Relaxed structures: Ca3Mg4

Films of Ca3Mg4 with (0001) faces were cut to different thicknesses. Each has the bulk's composition, and bare surfaces. The in-plane lattice was held at the bulk's, and all atoms relaxed.

Ca3Mg4 (P63/m), relaxed in PBEsol:
{"group": "P6_3/m", "cell": {"a": 9.381, "c": 5.439}, "sites": [["Ca", "6h", 0.0918, 0.6398, 0.75], ["Mg", "2c", "1/3", "2/3", 0.25], ["Mg", "6h", 0.0461, 0.8259, 0.25]]}

The (0001) surface of Ca3Mg4 (P63/m), 5.4 Å film, relaxed in r2SCAN:
14
Lattice="9.5168 0 0 -4.7584 8.2418 0 0 0 15.7197" pbc="T T F"
Ca 3.976 0.585 6.272
Ca 7.022 3.151 6.272
Ca 3.277 4.506 6.272
Mg 0.704 1.822 6.645
Mg -3.532 6.721 6.645
Mg 2.828 7.94 6.645
Mg 0 5.495 6.936
Mg 4.758 2.747 8.784
Mg 1.93 0.301 9.075
Mg 8.291 1.521 9.075
Mg 4.054 6.42 9.075
Ca 1.481 3.736 9.448
Ca -2.263 5.091 9.448
Ca 0.782 7.656 9.448

The (0001) surface of Ca3Mg4 (P63/m), 5.4 Å film, relaxed in PBEsol:
14
Lattice="9.3812 0 0 -4.6906 8.1244 0 0 0 15.7197" pbc="T T F"
Ca 3.935 0.589 6.286
Ca 6.904 3.113 6.286
Ca 3.233 4.422 6.286
Mg 0.703 1.828 6.651
Mg -3.459 6.601 6.651
Mg 2.755 7.819 6.651
Mg 0 5.416 6.939
Mg 4.691 2.708 8.781
Mg 1.935 0.305 9.069
Mg 8.15 1.523 9.069
Mg 3.987 6.296 9.069
Ca 1.457 3.702 9.434
Ca -2.213 5.011 9.434
Ca 0.756 7.535 9.434

The (0001) surface of Ca3Mg4 (P63/m), 8.2 Å film, relaxed in r2SCAN:
21
Lattice="9.5168 0 0 -4.7584 8.2418 0 0 0 18.4394" pbc="T T F"
Ca 3.914 0.659 6.37
Ca 6.989 3.06 6.37
Ca 3.372 4.523 6.37
Mg 0.626 1.734 6.572
Mg 0 5.495 6.607
Mg -3.57 6.833 6.572
Mg 2.944 7.917 6.572
Mg 1.898 0.368 9.22
Mg 8.249 1.46 9.22
Mg 4.758 2.747 9.22
Ca 1.287 3.706 9.22
Ca -2.193 5.274 9.22
Mg 4.128 6.414 9.22
Ca 0.906 7.504 9.22
Mg 0 5.495 11.832
Mg 0.626 1.734 11.867
Mg -3.57 6.833 11.867
Mg 2.944 7.917 11.867
Ca 3.914 0.659 12.069
Ca 6.989 3.06 12.069
Ca 3.372 4.523 12.069

The (0001) surface of Ca3Mg4 (P63/m), 8.2 Å film, relaxed in PBEsol:
21
Lattice="9.3812 0 0 -4.6906 8.1244 0 0 0 18.4394" pbc="T T F"
Ca 3.875 0.658 6.367
Ca 6.874 3.027 6.367
Ca 3.323 4.439 6.367
Mg 0.627 1.744 6.592
Mg 0 5.416 6.626
Mg -3.494 6.709 6.592
Mg 2.867 7.796 6.592
Mg 1.92 0.365 9.22
Mg 8.105 1.48 9.22
Mg 4.691 2.708 9.22
Ca 1.296 3.682 9.22
Ca -2.15 5.161 9.22
Mg 4.047 6.279 9.22
Ca 0.854 7.406 9.22
Mg 0.627 1.744 11.847
Mg 0 5.416 11.814
Mg -3.494 6.709 11.847
Mg 2.867 7.796 11.847
Ca 3.875 0.658 12.073
Ca 6.874 3.027 12.073
Ca 3.323 4.439 12.073

The (0001) surface of Ca3Mg4 (P63/m), 10.9 Å film, relaxed in r2SCAN:
28
Lattice="9.5168 0 0 -4.7584 8.2418 0 0 0 21.1591" pbc="T T F"
Ca 3.923 0.637 6.364
Ca 7.003 3.078 6.364
Ca 3.349 4.526 6.364
Mg 0.63 1.742 6.542
Mg -3.564 6.825 6.542
Mg 2.935 7.916 6.542
Mg 0 5.495 6.598
Mg 4.758 2.747 9.08
Mg 1.855 0.374 9.196
Mg 8.265 1.42 9.196
Ca 1.258 3.708 9.233
Ca -2.176 5.298 9.233
Mg 4.154 6.448 9.196
Ca 0.918 7.477 9.233
Ca 3.841 0.765 11.926
Ca 6.934 2.944 11.926
Ca 3.5 4.533 11.926
Mg 0.604 1.794 11.963
Mg -3.507 6.822 11.963
Mg 2.903 7.868 11.963
Mg 0 5.495 12.079
Mg 1.824 0.326 14.617
Mg 8.323 1.417 14.617
Mg 4.758 2.747 14.561
Mg 4.129 6.499 14.617
Ca 1.409 3.716 14.795
Ca -2.245 5.163 14.795
Ca 0.836 7.604 14.795

The (0001) surface of Ca3Mg4 (P63/m), 10.9 Å film, relaxed in PBEsol:
28
Lattice="9.3812 0 0 -4.6906 8.1244 0 0 0 21.1591" pbc="T T F"
Ca 3.884 0.637 6.368
Ca 6.888 3.045 6.368
Ca 3.3 4.443 6.368
Mg 0.635 1.749 6.557
Mg 0 5.416 6.618
Mg -3.494 6.7 6.557
Mg 2.859 7.8 6.557
Mg 4.691 2.708 9.092
Mg 1.869 0.37 9.204
Mg 8.127 1.433 9.204
Ca 1.258 3.676 9.23
Ca -2.136 5.197 9.23
Mg 4.076 6.321 9.204
Ca 0.878 7.376 9.23
Ca 3.813 0.748 11.929
Ca 6.827 2.928 11.929
Ca 3.433 4.448 11.929
Mg 0.614 1.803 11.955
Mg -3.436 6.691 11.955
Mg 2.822 7.755 11.955
Mg 0 5.416 12.067
Mg 4.691 2.708 14.541
Mg 1.832 0.325 14.602
Mg 8.184 1.424 14.602
Mg 4.056 6.376 14.602
Ca 1.391 3.682 14.791
Ca -2.198 5.079 14.791
Ca 0.807 7.488 14.791

The (0001) surface of Ca3Mg4 (P63/m), 13.6 Å film, relaxed in r2SCAN:
35
Lattice="9.5168 0 0 -4.7584 8.2418 0 0 0 23.8788" pbc="T T F"
Ca 3.92 0.645 6.363
Ca 6.998 3.072 6.363
Ca 3.357 4.525 6.363
Mg 0.631 1.738 6.564
Mg 0 5.495 6.609
Mg -3.569 6.826 6.564
Mg 2.937 7.919 6.564
Mg 4.758 2.747 9.081
Mg 1.858 0.368 9.191
Mg 8.269 1.425 9.191
Ca 1.283 3.703 9.223
Ca -2.193 5.279 9.223
Mg 4.148 6.449 9.191
Ca 0.91 7.501 9.223
Ca 3.832 0.784 11.939
Mg 0.579 1.769 11.939
Ca 6.922 2.927 11.939
Ca 3.521 4.531 11.939
Mg 0 5.495 11.939
Mg -3.516 6.855 11.939
Mg 2.937 7.859 11.939
Mg 1.858 0.368 14.688
Mg 8.269 1.425 14.688
Ca 1.283 3.703 14.656
Ca -2.193 5.279 14.656
Mg 4.148 6.449 14.688
Ca 0.91 7.501 14.656
Mg 4.758 2.747 14.798
Mg 0.631 1.738 17.315
Mg 0 5.495 17.27
Mg -3.569 6.826 17.315
Mg 2.937 7.919 17.315
Ca 3.92 0.645 17.516
Ca 6.998 3.072 17.516
Ca 3.357 4.525 17.516

The (0001) surface of Ca3Mg4 (P63/m), 13.6 Å film, relaxed in PBEsol:
35
Lattice="9.3812 0 0 -4.6906 8.1244 0 0 0 23.8788" pbc="T T F"
Ca 3.882 0.642 6.371
Ca 6.884 3.041 6.371
Ca 3.306 4.441 6.371
Mg 0.635 1.746 6.58
Mg 0 5.416 6.634
Mg -3.496 6.701 6.58
Mg 2.861 7.801 6.58
Mg 4.691 2.708 9.089
Mg 1.87 0.363 9.199
Mg 8.131 1.438 9.199
Ca 1.28 3.67 9.228
Ca -2.153 5.181 9.228
Mg 4.07 6.323 9.199
Ca 0.873 7.398 9.228
Ca 3.795 0.772 11.939
Mg 0.586 1.772 11.939
Ca 6.815 2.901 11.939
Ca 3.462 4.452 11.939
Mg 0 5.416 11.939
Mg -3.449 6.73 11.939
Mg 2.862 7.746 11.939
Mg 1.87 0.363 14.68
Mg 8.131 1.438 14.68
Ca 1.28 3.67 14.65
Ca -2.153 5.181 14.65
Mg 4.07 6.323 14.68
Ca 0.873 7.398 14.65
Mg 4.691 2.708 14.789
Mg 0 5.416 17.245
Mg 0.635 1.746 17.298
Mg -3.496 6.701 17.298
Mg 2.861 7.801 17.298
Ca 3.882 0.642 17.508
Ca 6.884 3.041 17.508
Ca 3.306 4.441 17.508
